Relaxed structures: SrZnGa2

Films of SrZnGa2 with (001) faces were cut to different thicknesses. Each has the bulk's composition, and bare surfaces. Indices refer to the conventional cell of the ordered crystal (Cmcm). The in-plane lattice was held at the bulk's, and all atoms relaxed.

The (001) surface of SrZnGa2 (Cmcm), 6.7 Å film, relaxed in r2SCAN:
8
Lattice="5.8382 -0.0183 0 -1.895 4.3236 0 0 0 18.9492" pbc="T T F"
Sr 2.142 3.516 6.889
Ga -0.785 2.233 7.427
Zn 0.923 0.404 8.51
Ga 3.279 1.437 9.261
Ga 0.664 2.868 9.688
Zn 3.021 3.901 10.439
Ga 4.728 2.072 11.522
Sr 1.801 0.789 12.06

The (001) surface of SrZnGa2 (Cmcm), 6.7 Å film, relaxed in PBEsol:
8
Lattice="5.774 -0.0004 0 -1.8612 4.2465 0 0 0 18.9492" pbc="T T F"
Sr 2.104 3.453 6.903
Ga -0.779 2.19 7.392
Zn 0.901 0.395 8.495
Ga 3.261 1.429 9.255
Ga 0.651 2.817 9.694
Zn 3.012 3.851 10.454
Ga 4.692 2.056 11.557
Sr 1.809 0.793 12.046

The (001) surface of SrZnGa2 (Cmcm), 13.4 Å film, relaxed in r2SCAN:
16
Lattice="5.8382 -0.0183 0 -1.895 4.3236 0 0 0 25.6606" pbc="T T F"
Sr 3.143 3.955 6.797
Zn 2.076 0.91 7.647
Ga 0.17 2.652 7.798
Ga 4.036 1.769 9.205
Ga 1.925 3.421 9.631
Sr 0.885 0.388 10.685
Ga 3.979 1.744 11.992
Zn 1.775 3.355 12.09
Zn 2.168 0.95 13.571
Ga -0.036 2.561 13.669
Sr 3.059 3.918 14.976
Ga 2.018 0.885 16.029
Ga -0.092 2.537 16.456
Ga 3.773 1.654 17.863
Zn 1.868 3.396 18.013
Sr 0.8 0.351 18.863

The (001) surface of SrZnGa2 (Cmcm), 13.4 Å film, relaxed in PBEsol:
16
Lattice="5.774 -0.0004 0 -1.8612 4.2465 0 0 0 25.6606" pbc="T T F"
Sr 3.121 3.899 6.832
Zn 2.063 0.904 7.681
Ga 0.174 2.607 7.786
Ga 4.011 1.758 9.229
Ga 1.905 3.366 9.646
Sr 0.881 0.386 10.695
Ga 3.947 1.73 11.975
Zn 1.773 3.308 12.105
Zn 2.14 0.938 13.556
Ga -0.034 2.516 13.685
Sr 3.031 3.86 14.965
Ga 2.008 0.88 16.014
Ga -0.098 2.488 16.432
Ga 3.739 1.639 17.875
Zn 1.849 3.342 17.98
Sr 0.792 0.347 18.829
